Relaxed structures: TiWTe8

Films of TiWTe8 with (100) faces were cut to different thicknesses. Each has the bulk's composition, and bare surfaces. The in-plane lattice was held at the bulk's, and all atoms relaxed.

TiWTe8 (P422), relaxed in PBEsol (Quantum ESPRESSO):
{"group": "P422", "cell": {"a": 6.429, "c": 6.784}, "sites": [["Te", "8p", 0.1457, 0.3223, 0.2451], ["Ti", "1b", 0, 0, 0.5], ["W", "1a", 0, 0, 0]]}

The (100) surface of TiWTe8 (P422), 6.4 Å film, relaxed in PBEsol (Quantum ESPRESSO):
10
Lattice="6.4287 0 0 0 6.7837 0 0 0 17.1417" pbc="T T F"
Te 0.719 1.697 6.47
Te 5.71 5.087 6.47
Te 4.356 1.639 7.506
Te 2.073 5.145 7.506
W 0 0 8.571
Ti 0 3.392 8.571
Te 2.073 1.639 9.635
Te 4.356 5.145 9.635
Te 5.71 1.697 10.671
Te 0.719 5.087 10.671

The (100) surface of TiWTe8 (P422), 12.9 Å film, relaxed in PBEsol (Quantum ESPRESSO):
20
Lattice="6.4287 0 0 0 6.7837 0 0 0 23.5686" pbc="T T F"
Te 0.656 1.676 6.437
Te 5.773 5.108 6.437
Te 4.338 1.656 7.563
Te 2.091 5.128 7.563
W 0 0 8.594
Ti 0 3.392 8.589
Te 2.102 1.651 9.545
Te 4.326 5.132 9.545
Te 5.461 1.671 10.65
Te 0.968 5.113 10.65
Te 0.968 1.671 12.918
Te 5.461 5.113 12.918
Te 4.326 1.651 14.023
Te 2.102 5.132 14.023
W 0 0 14.974
Ti 0 3.392 14.979
Te 2.091 1.656 16.006
Te 4.338 5.128 16.006
Te 5.773 1.676 17.131
Te 0.656 5.108 17.131

The (100) surface of TiWTe8 (P422), 19.3 Å film, relaxed in PBEsol (Quantum ESPRESSO):
30
Lattice="6.4287 0 0 0 6.7837 0 0 0 29.9954" pbc="T T F"
Te 0.668 1.675 6.465
Te 5.761 5.109 6.465
Te 4.355 1.66 7.568
Te 2.073 5.124 7.568
W 0 0 8.613
Ti 0 3.392 8.61
Te 2.097 1.656 9.546
Te 4.332 5.128 9.546
Te 5.433 1.667 10.66
Te 0.996 5.117 10.66
Te 0.921 1.668 12.906
Te 5.508 5.116 12.906
Te 4.358 1.662 14.068
Te 2.071 5.122 14.068
W 0 0 14.998
Ti 0 3.392 14.998
Te 2.071 1.662 15.927
Te 4.358 5.122 15.927
Te 5.508 1.668 17.089
Te 0.921 5.116 17.089
Te 0.996 1.667 19.335
Te 5.433 5.117 19.335
Te 4.332 1.656 20.449
Te 2.097 5.128 20.449
W 0 0 21.383
Ti 0 3.392 21.385
Te 2.073 1.66 22.427
Te 4.355 5.124 22.427
Te 5.761 1.675 23.531
Te 0.668 5.109 23.531
